Relaxed structures: Mn2Cu3

Films of Mn2Cu3 with (100) faces were cut to different thicknesses. Each has the bulk's composition, and bare surfaces. Indices refer to the conventional cell of the ordered crystal (C2/m). On the cubic axes of the simpler crystal in which Mn and Cu aren't told apart, (100) is of the type {211}. The in-plane lattice was held at the bulk's, and all atoms relaxed.

Mn2Cu3 (C2/m), spin-polarized, relaxed in PBEsol (VASP):
{"group": "C2/m", "cell": {"a": 8.52, "b": 2.609, "c": 6.253, "beta": 120.86}, "sites": [["Cu", "2a", 0, 0, 0], ["Cu", "4i", 0.1003, 0.5, 0.3965], ["Mn", "4i", 0.1978, 0, 0.7958]]}

The (100) surface of Mn2Cu3 (C2/m), 3.7 Å film, spin-polarized, relaxed in PBEsol (VASP):
5
Lattice="6.2525 0 0 0 2.6091 0 0 0 15.8928" pbc="T T F"
Cu 3.995 0 6.921
Mn 6.177 1.305 6.859
Cu 2.185 1.305 7.946
Cu 0.375 0 8.971
Mn 4.445 1.305 9.034

The (100) surface of Mn2Cu3 (C2/m), 7.3 Å film, spin-polarized, relaxed in PBEsol (VASP):
10
Lattice="6.2525 0 0 0 2.6091 0 0 0 19.5499" pbc="T T F"
Mn 6.234 1.305 6.571
Cu 4.178 0 7.271
Cu 2.16 1.305 7.893
Cu 0.155 0 8.703
Mn 4.304 1.305 9.429
Mn 2.25 0 10.121
Cu 0.147 1.305 10.847
Cu 4.394 0 11.657
Cu 2.376 1.305 12.279
Mn 0.32 0 12.979

The (100) surface of Mn2Cu3 (C2/m), 11.0 Å film, spin-polarized, relaxed in PBEsol (VASP):
15
Lattice="6.2525 0 0 0 2.6091 0 0 0 23.207" pbc="T T F"
Mn 6.237 1.305 6.594
Cu 4.169 0 7.243
Cu 2.162 1.305 7.902
Cu 0.16 0 8.729
Mn 4.32 1.305 9.388
Mn 2.24 0 10.128
Cu 0.16 1.305 10.897
Cu 4.369 0 11.604
Cu 2.326 1.305 12.31
Mn 0.246 0 13.079
Mn 4.419 1.305 13.819
Cu 2.326 0 14.478
Cu 0.325 1.305 15.305
Cu 4.569 0 15.964
Mn 2.502 1.305 16.613
